Relaxed structures: GaSb

In GaSb, a fraction x of the Sb atoms was replaced by P. Every composition used one cell of 8 atoms with 4 of these sites, and the atoms and the lattice relaxed.

Ga4Sb3P (P-43m), relaxed in PBE (VASP):
{"group": "P-43m", "cell": {"a": 6.037}, "sites": [["Ga", "4e", 0.264, 0.264, 0.736], ["P", "1b", 0.5, 0.5, 0.5], ["Sb", "3d", 0, 0, 0.5]]}

Ga2SbP (P-4m2), relaxed in PBE (VASP):
{"group": "P-4m2", "cell": {"a": 4.136, "c": 5.883}, "sites": [["Ga", "2g", 0, 0.5, 0.2235], ["P", "1b", 0.5, 0.5, 0], ["Sb", "1d", 0, 0, 0.5]]}
